Relaxed structures: ZrSe2

The amount of Lu in strained ZrSe2 was varied, by putting it in place of one Zr atom in cells of 27 and 12 atoms. In each cell the atoms and the lattice normal to the strained plane relaxed.

Lu substituting for Zr in ZrSe2 (P-3m1), under +0.75% of biaxial strain in the (0001) plane, 11.1% Lu, relaxed in PBE+D3(BJ) (VASP):
{"group": "R-3m", "cell": {"a": 11.305, "c": 18.028}, "sites": [["Lu", "3a", 0, 0, 0], ["Se", "18h", 0.1032, 0.5516, 0.7558], ["Se", "18h", 0.1106, 0.2212, 0.421], ["Se", "18h", 0.1111, 0.2221, 0.7552], ["Zr", "6c", 0, 0, 0.3327], ["Zr", "18f", 0, 0.3329, 0]]}

Lu substituting for Zr in ZrSe2 (P-3m1), under +0.75% of biaxial strain in the (0001) plane, 25% Lu, relaxed in PBE+D3(BJ) (VASP):
{"group": "C2/m", "cell": {"a": 11.965, "b": 7.537, "c": 8.826, "beta": 132.31}, "sites": [["Lu", "2a", 0, 0, 0], ["Se", "4i", 0.034, 0.5, 0.3347], ["Se", "4i", 0.0381, 0, 0.344], ["Se", "8j", 0.2192, 0.2571, 0.1701], ["Zr", "2b", 0, 0.5, 0], ["Zr", "4f", 0.25, 0.25, 0.5]]}
